Relaxed structures: Ti2MnSe6

In Ti2MnSe6, one Ti atom in 6 was replaced by V or In. All runs used one cell of 27 atoms, in which the atoms and the lattice relaxed.

V substituting for Ti in Ti2MnSe6 (C2/m), 1 in 6, spin-polarized, relaxed in r2SCAN+rVV10:
27
Lattice="-6.7414 5.2877 -0.3735 6.7414 5.2877 0.3735 3.1308 0 -8.0267" pbc="T T T"
Mn -3.602 5.287 -8.399
Mn 3.132 3.525 -8.02
Mn 3.139 7.051 -8.025
Se 4.853 1.766 -7.699
Se 4.853 5.284 -7.699
Se 4.863 8.813 -7.715
Se -4.181 5.3 -5.977
Se 2.555 3.525 -5.591
Se 2.561 7.038 -5.603
Ti -2.374 7.08 -5.559
Se -0.592 5.286 -5.266
Ti 4.368 5.258 -5.186
Ti 4.321 8.813 -5.218
Se 6.176 3.525 -4.945
Se 6.15 7.052 -4.892
Se -3.019 3.525 -3.124
Se -3.029 7.055 -3.115
Ti -1.217 5.311 -2.799
Se 3.713 5.283 -2.742
V 5.501 3.525 -2.495
Se 0.57 3.525 -2.414
Ti 5.525 7.027 -2.425
Se 0.544 7.089 -2.432
Se 7.285 5.249 -2.058
Se -1.683 8.813 -0.384
Se -1.725 1.756 -0.31
Se -1.725 5.294 -0.31

V substituting for Ti in Ti2MnSe6 (C2/m), 1 in 6, spin-polarized, relaxed in rVV10:
27
Lattice="-6.7557 5.3299 -0.4001 6.7557 5.3299 0.4001 3.1069 0 -8.0495" pbc="T T T"
Mn -3.638 5.332 -8.446
Mn 3.118 7.105 -8.045
Se 4.859 1.783 -7.734
Se 4.859 5.324 -7.734
Se 4.855 8.883 -7.744
Se -4.244 5.337 -6.007
Ti -2.43 3.553 -5.602
Se 2.503 3.553 -5.608
Se 2.512 7.099 -5.607
Se -0.591 5.332 -5.31
Ti 4.337 1.795 -5.205
Ti 4.337 5.312 -5.205
Se 6.191 3.553 -4.936
Se 6.165 7.104 -4.91
Se -3.052 3.553 -3.126
Se -3.072 7.119 -3.12
Ti -1.216 5.365 -2.799
Se 3.684 5.317 -2.72
V 5.478 3.553 -2.515
Se 0.568 7.152 -2.45
Se 0.598 3.553 -2.437
Ti 5.54 7.072 -2.399
Se 7.323 5.285 -2.05
Se -1.697 8.883 -0.386
Se -1.749 1.774 -0.297
Se -1.749 5.332 -0.297
Mn 0.01 3.553 -0.003

In substituting for Ti in Ti2MnSe6 (C2/m), 1 in 6, spin-polarized, relaxed in r2SCAN+rVV10:
27
Lattice="-6.7592 5.3836 -0.4016 6.7592 5.3836 0.4016 3.1102 0 -8.0928" pbc="T T T"
Mn -3.635 5.4 -8.473
Mn 3.086 3.589 -8.077
Mn 3.124 7.162 -8.072
Se 4.824 8.973 -7.765
Se 4.801 1.81 -7.746
Se 4.801 5.368 -7.746
Se -4.205 5.374 -6.052
Ti -2.432 3.589 -5.661
Se 2.554 7.187 -5.651
Se 2.536 3.589 -5.64
Ti -2.439 7.176 -5.624
Se -0.627 5.386 -5.328
Ti 4.32 5.386 -5.222
Se 6.126 3.589 -5.116
Se 6.132 7.176 -4.926
Se -3.019 3.589 -3.182
Se -3.096 7.054 -3.211
In -1.188 8.973 -2.889
Ti -1.212 1.819 -2.847
Ti -1.212 5.359 -2.847
Se 3.663 5.508 -2.81
Se 0.56 3.589 -2.428
Se 0.628 7.048 -2.39
Se 7.387 5.514 -1.989
Se -1.715 1.785 -0.328
Se -1.715 5.393 -0.328
Se -1.671 8.973 -0.249

In substituting for Ti in Ti2MnSe6 (C2/m), 1 in 6, spin-polarized, relaxed in rVV10:
27
Lattice="-6.7444 5.4473 -0.4633 6.7444 5.4473 0.4633 3.0322 0 -8.1378" pbc="T T T"
Mn -3.694 5.468 -8.564
Mn 2.996 3.632 -8.116
Mn 3.051 7.243 -8.1
Se 4.734 1.84 -7.791
Se 4.734 5.423 -7.791
Se 4.789 9.079 -7.806
Se -4.282 5.432 -6.121
Se 2.451 3.632 -5.661
Ti -2.486 7.252 -5.685
Se 2.463 7.278 -5.658
Se -0.646 5.454 -5.395
Ti 4.26 9.079 -5.308
Se 6.095 3.632 -5.171
Ti 4.259 5.459 -5.222
Se 6.098 7.256 -4.932
Se -3.143 7.131 -3.252
Se -3.074 3.632 -3.209
In -1.174 9.079 -2.959
Ti -1.244 1.87 -2.891
Ti -1.244 5.393 -2.891
Se 3.601 5.579 -2.788
Se 0.57 3.632 -2.46
Se 0.637 7.11 -2.389
Se 7.382 5.6 -1.925
Se -1.734 1.796 -0.324
Se -1.734 5.467 -0.324
Se -1.67 9.079 -0.261
